Relaxed structures: Fe5NiB6

One point defect at a time was put into Fe5NiB6: Fe vacancy (site 1 of 3); Fe vacancy (site 2 of 3). The perfect cell has 36 atoms. Its lattice was held, and the atoms relaxed.

Fe5NiB6 (Amm2), spin-polarized, relaxed in PBEsol:
{"group": "Amm2", "cell": {"a": 9.068, "b": 2.796, "c": 7.286}, "sites": [["B", "2a", 0, 0, 0.5716], ["B", "2b", 0.5, 0, 0.4284], ["B", "4c", 0.1696, 0, 0.4269], ["B", "4c", 0.3327, 0, 0.5738], ["Fe", "2b", 0.5, 0, 0.1408], ["Fe", "4c", 0.1627, 0, 0.1394], ["Fe", "4c", 0.3341, 0, 0.8606], ["Ni", "2a", 0, 0, 0.8579]]}

A neutral Fe vacancy (site 1 of 3) in Fe5NiB6 (Amm2), 36-atom cell, spin-polarized, relaxed in PBEsol:
35
Lattice="0 4.1937 -3.6429 0 -4.1937 -3.6429 -9.0681 0 0" pbc="T T T"
Fe -6.008 0 -6.278
Ni -0.045 0 -6.259
Fe -7.597 -1.394 -4.661
Fe -4.481 -1.396 -4.686
Fe -1.521 -1.399 -4.667
Fe -7.597 1.394 -4.661
Fe -4.481 1.396 -4.686
Fe -1.521 1.399 -4.667
B -6.032 -2.803 -4.185
B -0.014 -2.797 -4.164
B -6.029 0 -4.19
B -3.019 0 -4.155
B -0.017 0 -4.171
B -6.032 2.803 -4.185
B -0.014 2.797 -4.164
B -3.019 -2.83 -4.139
B -3.019 2.83 -4.139
B -7.526 -2.794 -3.115
B -4.505 -2.838 -3.12
B -1.569 -2.812 -3.101
B -7.522 0 -3.11
B -4.531 0 -3.137
B -1.544 0 -3.131
B -7.526 2.794 -3.115
B -4.505 2.838 -3.12
B -1.569 2.812 -3.101
Fe -6.013 -1.41 -2.627
Fe -3.037 -1.425 -2.64
Ni -0.02 -1.399 -2.604
Fe -6.013 1.41 -2.627
Fe -3.037 1.425 -2.64
Ni -0.02 1.399 -2.604
Fe -7.6 0 -1.006
Fe -4.46 0 -1.018
Fe -1.55 0 -0.999

A neutral Fe vacancy (site 2 of 3) in Fe5NiB6 (Amm2), 36-atom cell, spin-polarized, relaxed in PBEsol:
35
Lattice="0 4.1937 -3.6429 0 -4.1937 -3.6429 -9.0681 0 0" pbc="T T T"
Fe -6.037 0 -6.275
Fe -2.995 0 -6.278
Ni -0.048 0 -6.275
Fe -7.617 -1.416 -4.665
Fe -4.514 -1.415 -4.669
Fe -7.617 1.416 -4.665
Fe -4.514 1.415 -4.669
Fe -1.479 -1.44 -4.645
Fe -1.479 1.44 -4.645
B -6.047 -2.798 -4.176
B -2.987 -2.845 -4.183
B -0.021 -2.821 -4.162
B -6.053 0 -4.185
B -3.02 0 -4.175
B -0.006 0 -4.156
B -6.047 2.798 -4.176
B -2.987 2.845 -4.183
B -0.021 2.821 -4.162
B -1.537 0 -3.165
B -7.539 -2.794 -3.108
B -4.522 -2.803 -3.119
B -1.535 -2.84 -3.138
B -7.549 0 -3.105
B -4.519 0 -3.119
B -7.539 2.794 -3.108
B -4.522 2.803 -3.119
B -1.535 2.84 -3.138
Fe -6.038 -1.388 -2.625
Fe -2.994 -1.396 -2.618
Ni -0.046 -1.353 -2.579
Fe -6.038 1.388 -2.625
Fe -2.994 1.396 -2.618
Ni -0.046 1.353 -2.579
Fe -7.604 0 -0.993
Fe -4.501 0 -1.025
